Relaxed structures: B13C2

One point defect at a time was put into B13C2: B vacancy (next to 2 C); C-on-B antisite (next to 5 B and 1 C). The perfect cell has 30 atoms. Its lattice was held, and the atoms relaxed.

A neutral B vacancy (next to 2 C) in B13C2 (R-3m), 30-atom cell, relaxed in r2SCAN (VASP):
{"group": "R-3m", "cell": {"a": 5.648, "c": 24.183}, "sites": [["B", "3a", 0, 0, 0], ["B", "18h", 0.0103, 0.5052, 0.5952], ["B", "18h", 0.0136, 0.5068, 0.0973], ["B", "18h", 0.1074, 0.2148, 0.8068], ["B", "18h", 0.1081, 0.2162, 0.3057], ["C", "6c", 0, 0, 0.0593], ["C", "6c", 0, 0, 0.4351]]}

A neutral B vacancy (next to 2 C) in B13C2 (R-3m), 30-atom cell, relaxed in PBE (Quantum ESPRESSO):
{"group": "R-3m", "cell": {"a": 5.653, "c": 24.226}, "sites": [["B", "3a", 0, 0, 0], ["B", "18h", 0.0101, 0.5051, 0.5952], ["B", "18h", 0.0138, 0.5069, 0.0972], ["B", "18h", 0.1074, 0.2148, 0.8067], ["B", "18h", 0.1081, 0.2161, 0.3057], ["C", "6c", 0, 0, 0.0595], ["C", "6c", 0, 0, 0.435]]}

A neutral C-on-B antisite (next to 5 B and 1 C) in B13C2 (R-3m), 30-atom cell, relaxed in r2SCAN (VASP):
30
Lattice="-2.8241 0 -4.8914 5.6481 0 0 -2.8241 -8.0609 1.6305" pbc="T T T"
B -1.38 -0.302 -4.058
B 1.375 -0.305 -4.049
B -2.834 -1.374 -3.856
B -2.835 -4.328 -3.31
C -0.012 -3.462 -3.268
B -0.014 -2.033 -3.269
C -0.008 -0.588 -3.266
B -0.903 -6.686 -2.735
B 0.894 -6.681 -2.745
B 2.815 -2.653 -2.676
B -1.39 -3.73 -2.47
B 1.361 -3.73 -2.475
B -3.738 -5.409 -2.158
B -1.938 -5.404 -2.164
B 0.005 -0.305 -1.676
B 0.022 -7.76 -1.576
B 1.914 -2.653 -1.115
B 3.715 -2.659 -1.116
B -1.398 -4.335 -0.807
B 1.364 -4.328 -0.8
B -2.843 -5.404 -0.596
B -0.916 -1.373 -0.529
B 0.892 -1.374 -0.526
B 0.04 -6.011 0.023
C -0.018 -4.59 -0.01
B 2.814 -3.73 0.031
C 0.097 -7.469 0.056
B 2.828 -6.686 0.585
B -1.354 -7.76 0.807
C 1.444 -7.791 0.833

A neutral C-on-B antisite (next to 5 B and 1 C) in B13C2 (R-3m), 30-atom cell, relaxed in PBE (Quantum ESPRESSO):
30
Lattice="-2.8263 0 -4.8954 5.6527 0 0 -2.8263 -8.0754 1.6318" pbc="T T T"
B -1.381 -0.302 -4.061
B 1.377 -0.305 -4.052
B -2.834 -1.374 -3.859
B -2.839 -4.336 -3.313
C -0.013 -3.473 -3.271
B -0.015 -2.037 -3.272
C -0.007 -0.586 -3.268
B -0.902 -6.699 -2.738
B 0.895 -6.695 -2.747
B 2.816 -2.658 -2.678
B -1.392 -3.737 -2.473
B 1.362 -3.737 -2.477
B -3.742 -5.418 -2.16
B -1.941 -5.414 -2.166
B 0.006 -0.305 -1.676
B 0.022 -7.773 -1.576
B 1.915 -2.658 -1.117
B 3.717 -2.664 -1.118
B -1.4 -4.343 -0.809
B 1.364 -4.336 -0.802
B -2.846 -5.414 -0.598
B -0.915 -1.377 -0.528
B 0.894 -1.374 -0.525
B 0.042 -6.021 0.024
C -0.02 -4.593 -0.011
B 2.815 -3.737 0.03
C 0.101 -7.486 0.058
B 2.831 -6.699 0.587
B -1.354 -7.773 0.807
C 1.444 -7.807 0.834
